Relaxed structures: Mg3Y2O6

In Mg3Y2O6, every Mg atom was replaced by Zn or Cd. Each began in the structure of Mg3Y2O6, and the atoms and the lattice relaxed within its symmetry.

Mg3Y2O6 (R3m), relaxed in r2SCAN (VASP):
{"group": "R3m", "cell": {"a": 3.544, "c": 41.372}, "sites": [["Mg", "3a", 0, 0, 0.2583], ["Mg", "3a", 0, 0, 0.7356], ["Mg", "3a", 0, 0, 0.8694], ["O", "3a", 0, 0, 0.0847], ["O", "3a", 0, 0, 0.194], ["O", "3a", 0, 0, 0.3057], ["O", "3a", 0, 0, 0.6899], ["O", "3a", 0, 0, 0.8117], ["O", "3a", 0, 0, 0.9163], ["Y", "3a", 0, 0, 0.1387], ["Y", "3a", 0, 0, 0.9955]]}

Zn3Y2O6 (R3m), relaxed in PBEsol (VASP):
{"group": "R3m", "cell": {"a": 3.525, "c": 41.59}, "sites": [["O", "3a", 0, 0, 0.0832], ["O", "3a", 0, 0, 0.1926], ["O", "3a", 0, 0, 0.3075], ["O", "3a", 0, 0, 0.6901], ["O", "3a", 0, 0, 0.8075], ["O", "3a", 0, 0, 0.9176], ["Y", "3a", 0, 0, 0.1372], ["Y", "3a", 0, 0, 0.9977], ["Zn", "3a", 0, 0, 0.2604], ["Zn", "3a", 0, 0, 0.7359], ["Zn", "3a", 0, 0, 0.8704]]}

Cd3Y2O6 (R3m), relaxed in PBEsol (VASP):
{"group": "R3m", "cell": {"a": 3.646, "c": 45.314}, "sites": [["Cd", "3a", 0, 0, 0.2643], ["Cd", "3a", 0, 0, 0.7372], ["Cd", "3a", 0, 0, 0.868], ["O", "3a", 0, 0, 0.0864], ["O", "3a", 0, 0, 0.1859], ["O", "3a", 0, 0, 0.3126], ["O", "3a", 0, 0, 0.6892], ["O", "3a", 0, 0, 0.803], ["O", "3a", 0, 0, 0.9164], ["Y", "3a", 0, 0, 0.0008], ["Y", "3a", 0, 0, 0.136]]}

Cd3Y2O6 (R3m), held on the lattice of Mg3Y2O6, relaxed in r2SCAN (VASP):
{"group": "R3m", "cell": {"a": 3.544, "c": 41.372}, "sites": [["Cd", "3a", 0, 0, 0.2612], ["Cd", "3a", 0, 0, 0.7372], ["Cd", "3a", 0, 0, 0.8683], ["O", "3a", 0, 0, 0.0852], ["O", "3a", 0, 0, 0.1893], ["O", "3a", 0, 0, 0.3115], ["O", "3a", 0, 0, 0.6879], ["O", "3a", 0, 0, 0.8052], ["O", "3a", 0, 0, 0.9191], ["Y", "3a", 0, 0, 0.1366], ["Y", "3a", 0, 0, 0.9986]]}

Cd3Y2O6 (R3m), held on the lattice of Mg3Y2O6, relaxed in PBEsol (VASP):
{"group": "R3m", "cell": {"a": 3.534, "c": 41.35}, "sites": [["Cd", "3a", 0, 0, 0.1318], ["Cd", "3a", 0, 0, 0.2628], ["Cd", "3a", 0, 0, 0.7384], ["O", "3a", 0, 0, 0.081], ["O", "3a", 0, 0, 0.1951], ["O", "3a", 0, 0, 0.3121], ["O", "3a", 0, 0, 0.6882], ["O", "3a", 0, 0, 0.811], ["O", "3a", 0, 0, 0.9149], ["Y", "3a", 0, 0, 0.0011], ["Y", "3a", 0, 0, 0.8636]]}
